Relaxed structures: W2SSe3

In a sheet of W2SSe3, every W atom was replaced by Nb, Mo, Sn or Re. Each began in the structure of W2SSe3, and the atoms and the in-plane lattice relaxed within its symmetry.

A sheet of Nb2SSe3, relaxed in r2SCAN (VASP):
6
Lattice="5.9782 0 0 0 3.4484 0 0 0 16.4508" pbc="T T F"
Se 3.991 0 6.501
Se 0.985 1.724 6.611
Nb 2.077 0 8.248
Nb 4.9 1.724 8.239
S 4.008 0 9.751
Se 0.982 1.724 9.881

A sheet of Re2SSe3, unstable to distortion according to a learned potential, relaxed in r2SCAN (VASP):
6
Lattice="5.8999 0 0 0 3.125 0 0 0 16.3827" pbc="T T F"
Se 3.941 0 6.351
Se 0.915 1.563 6.731
Re 2.283 0 8.202
Re 4.687 1.563 8.208
Se 0.926 1.563 9.687
S 3.968 0 9.85

A sheet of Sn2SSe3, held on the lattice of W2SSe3, relaxed in r2SCAN (VASP) (doubtful: a control may not isolate what it is meant to, or may not be quite as described):
6
Lattice="5.6812 0 0 0 3.2821 0 0 0 16.4214" pbc="T T F"
Se 3.205 0 4.559
Se 2.157 1.641 6.057
Sn 4.564 1.641 7.593
S 3.834 0 9.36
Sn 1.174 0 9.815
Se 1.166 1.641 11.774

A sheet of Sn2SSe3, held on the lattice of W2SSe3, relaxed in PBEsol (GPAW) (doubtful: a control may not isolate what it is meant to, or may not be quite as described):
6
Lattice="5.6055 0 0 0 3.2386 0 0 0 16.4214" pbc="T T F"
Se 3.003 0 4.771
Se 1.951 1.619 6.33
Sn 4.467 1.619 7.515
S 3.946 0 9.399
Sn 1.309 0 9.556
Se 1.21 1.619 11.587
